Relaxed structures: HfZrO4

One point defect at a time was put into HfZrO4: O vacancy (site 3 of 4); Zr vacancy. The perfect cell has 24 atoms. Its lattice was held, and the atoms relaxed.

A neutral O vacancy (site 3 of 4) in HfZrO4 (Pc), 24-atom cell, relaxed in PBE (VASP):
23
Lattice="-5.1051 5.0747 -0.0089 5.1051 5.0747 0.0089 -0.0092 -5.0747 -5.2949" pbc="T T T"
Hf 1.219 -1.354 -5.108
Hf 1.185 3.753 -5.072
O -0.585 -0.342 -4.592
O -0.65 4.676 -4.616
O -2.624 2.345 -4.061
O 2.481 2.376 -4.115
O -0.044 -2.718 -3.867
O -0.046 2.337 -3.839
O 1.92 -0.343 -3.36
O 1.952 4.741 -3.356
Zr -1.315 -1.348 -2.823
Zr -1.335 3.709 -2.779
Hf 1.217 1.338 -2.467
Hf 1.262 6.446 -2.482
O -0.612 5.448 -1.958
O -0.565 0.336 -1.944
O 2.486 2.72 -1.419
O -0.113 2.754 -1.207
O 0.042 7.798 -1.22
O -3.129 5.368 -0.748
O 1.919 5.438 -0.724
Zr -1.354 1.35 -0.171
Zr -1.291 6.425 -0.181
